Crystal record: Ba2BiNbO6 (R3)

This crystal was derived from Sn2BiNbO6 (R3; itself made from SnHfO3 by substitution) by replacing Sn by Ba.

Method
VASP relaxed the cell in r2SCAN+rVV10, with PBE PAW potentials (O, Nb_sv, Ba_sv_GW, Bi_d), a 520 eV cutoff, Gaussian smearing of 0.02 eV. That geometry also served for the hybrid HSE06 (VASP). A copy was also relaxed with rev-vdW-DF2 (VASP).

Computing times, on virtual CPUs of a shared Intel Xeon server
Method | k-points | One run
r2SCAN+rVV10 (VASP) | 6×6×6 | 2.7 min on 8 CPUs
rev-vdW-DF2 (VASP) | 6×6×6 | 3 min on 4 CPUs
mBJ (VASP) | 6×6×6 | 30 min on 1 CPU
HLE17 (VASP) | 6×6×6 | 16 min on 1 CPU
B1WC (VASP) | 3×3×3 | 4.6 min on 8 CPUs
HSE06 (VASP) | 3×3×3 | 6.8 min on 8 CPUs
One run is the wall time to compute the 10-atom cell from scratch, at fixed geometry with those k-points, plus any analysis of its bands, orbitals and charges, which differs between methods. Semilocal runs correct the energies, forces and stresses of HSE06 (VASP) for a coarse k-mesh, and a single run's time leaves them out.

The cell's proportions changed by 28% as it relaxed. Spin-orbit coupling is left out of the properties listed below, though the crystal holds Bi. The HSE06 k-mesh is coarse, which can put its gap about 0.05 eV off.

Structure
The crystal is trigonal (R3). Its primitive cell in POSCAR format:
Ba2BiNbO6
1.0
-2.9902 -5.1792 0
-2.9902 5.1792 0
2.9902 1.7264 -5.4442
O Nb Ba Bi
6 1 2 1
Direct
0.5113 0.9933 0.7915
0.7982 0.518 0.7915
0.7369 0.6422 0.2239
0.2735 0.2802 0.7915
0.1291 0.487 0.2239
0.5817 0.0948 0.2239
0.6901 0.345 0.0351
0.7332 0.8666 0.5998
0.2496 0.1248 0.3744
0.2963 0.6482 0.9445

Properties
Band gap (eV): r2SCAN+rVV10 gives 3.20, HSE06 gives 4.00, rev-vdW-DF2 gives 2.91
Formation energy (eV/atom): r2SCAN+rVV10 gives −2.697, rev-vdW-DF2 gives −2.624
Volume per atom (Å³): r2SCAN+rVV10 gives 16.86, rev-vdW-DF2 gives 17.01
Harmonic-mean electron mass (m_e): r2SCAN+rVV10 gives 1.951, HSE06 gives 1.755, rev-vdW-DF2 gives 2.015

In r2SCAN+rVV10 the gap is nearly direct; the valence edge is mainly O p; the conduction edge is mainly Nb d. HLE17 in the program VASP disagrees on the harmonic-mean electron mass, giving 3.331 m_e.